Relaxed structures: GeSi2O6

A uniaxial stress strained GeSi2O6 along [001]. Positive strain is tensile. Indices refer to the conventional cell of the ordered crystal (C2). On the hexagonal axes of the simpler crystal in which Si and Ge aren't told apart, [001] is of the type <0001>. The atoms and the rest of the lattice relaxed, so that the only stress is the imposed one.

GeSi2O6 (C2), -1.6% uniaxial strain along [001], relaxed in PBEsol (GPAW):
{"group": "C2", "cell": {"a": 8.707, "b": 4.932, "c": 5.434, "beta": 90.65}, "sites": [["Ge", "2b", 0, 0.539, 0.5], ["O", "4c", 0.06, 0.3312, 0.2564], ["O", "4c", 0.1488, 0.751, 0.6059], ["O", "4c", 0.2115, 0.9186, 0.0641], ["Si", "4c", 0.2286, 0.2296, 0.1633]]}

GeSi2O6 (C2), -0.8% uniaxial strain along [001], relaxed in PBEsol (GPAW):
{"group": "C2", "cell": {"a": 8.681, "b": 4.926, "c": 5.478, "beta": 90.65}, "sites": [["Ge", "2b", 0, 0.538, 0.5], ["O", "4c", 0.06, 0.3314, 0.257], ["O", "4c", 0.1488, 0.7501, 0.6071], ["O", "4c", 0.2112, 0.9195, 0.0625], ["Si", "4c", 0.2288, 0.23, 0.1631]]}

GeSi2O6 (C2), +0.8% uniaxial strain along [001], relaxed in PBEsol (GPAW):
{"group": "C2", "cell": {"a": 8.634, "b": 4.916, "c": 5.566, "beta": 90.64}, "sites": [["Ge", "2b", 0, 0.5358, 0.5], ["O", "4c", 0.06, 0.3315, 0.2585], ["O", "4c", 0.1486, 0.7481, 0.6096], ["O", "4c", 0.2107, 0.9217, 0.0591], ["Si", "4c", 0.2293, 0.2308, 0.1627]]}

GeSi2O6 (C2), +1.6% uniaxial strain along [001], relaxed in PBEsol (GPAW):
{"group": "C2", "cell": {"a": 8.611, "b": 4.914, "c": 5.611, "beta": 90.65}, "sites": [["Ge", "2b", 0, 0.5344, 0.5], ["O", "4c", 0.06, 0.3314, 0.2593], ["O", "4c", 0.1484, 0.7468, 0.6108], ["O", "4c", 0.2105, 0.9233, 0.0569], ["Si", "4c", 0.2295, 0.2313, 0.1625]]}

GeSi2O6 (C2), +1.6% uniaxial strain along [001], other dimensions held, relaxed in PBEsol (GPAW):
{"group": "C2", "cell": {"a": 8.658, "b": 4.921, "c": 5.611, "beta": 90.65}, "sites": [["Ge", "2b", 0, 0.5339, 0.5], ["O", "4c", 0.0617, 0.3308, 0.2608], ["O", "4c", 0.1473, 0.7461, 0.612], ["O", "4c", 0.2111, 0.9244, 0.0566], ["Si", "4c", 0.2302, 0.2317, 0.1628]]}
